Computed properties of ZrHf2CN2 (C2)

ZrHf2CN2 was built from ZrTi2N3 (Immm; itself made from TiN by substitution) by replacing Ti by Hf, then replacing 33.3% of the N by C in an ordered pattern.

We optimised the atoms and lattice with plane-wave PBE, keeping the symmetry. For comparison we relaxed it with the machine-learned potential MACE-MPA-0 and r2SCAN.

Computing times, on virtual CPUs of a shared Intel Xeon (Granite Rapids) server
Method | k-points | One run
PBE | 6×7×7 | 3 min on 2 CPUs
r2SCAN | 6×7×7 | 3.8 min on 1 CPU
MACE-MPA-0 | n/a | under 1 s on 1 CPU
One run is the wall time to compute the 12-atom cell from scratch, at fixed geometry with those k-points, plus any analysis of its bands, orbitals and charges, which differs between methods.

The density of states is a broadened average over interpolated bands, and can be 20% or more from the value at the Fermi level itself. The formation energy's elemental references include diamond-cubic C.

{"space_group": "C2 (No. 5)", "abc_angstrom": [5.637, 9.761, 5.64], "angles": [90, 109.59, 90], "sites": [["C", "2a", 0, 0.7504, 0], ["N", "2b", 0, 0.2504, 0.5], ["N", "2a", 0, 0.4206, 0], ["C", "2b", 0, 0.9191, 0.5], ["N", "2a", 0, 0.079, 0], ["N", "2b", 0, 0.5808, 0.5], ["Hf", "4c", 0.2458, 0.9152, 0.2528], ["Hf", "4c", 0.2496, 0.5832, 0.2498], ["Zr", "4c", 0.253, 0.2516, 0.2473]]}

Property | Method and value
Formation energy (eV/atom) | PBE gives −1.501, MACE-MPA-0 gives −1.588, r2SCAN gives −1.704
Volume per atom (Å³) | PBE gives 12.18, MACE-MPA-0 gives 12.04, r2SCAN gives 12.07
Bulk modulus (GPa) | MACE-MPA-0 gives 282
Density of states within 0.4 eV of E_F (states/eV per atom) | PBE gives 0.26, r2SCAN gives 0.24

It has no band gap in PBE, and the states at the Fermi level are mainly Hf d and Zr d.

At 0 K, MACE-MPA-0 finds no imaginary vibration at the zone centre. Its PBE energy of mixing from ZrHf2N3 and ZrHf2C3 in the Immm structure is −55 meV/atom.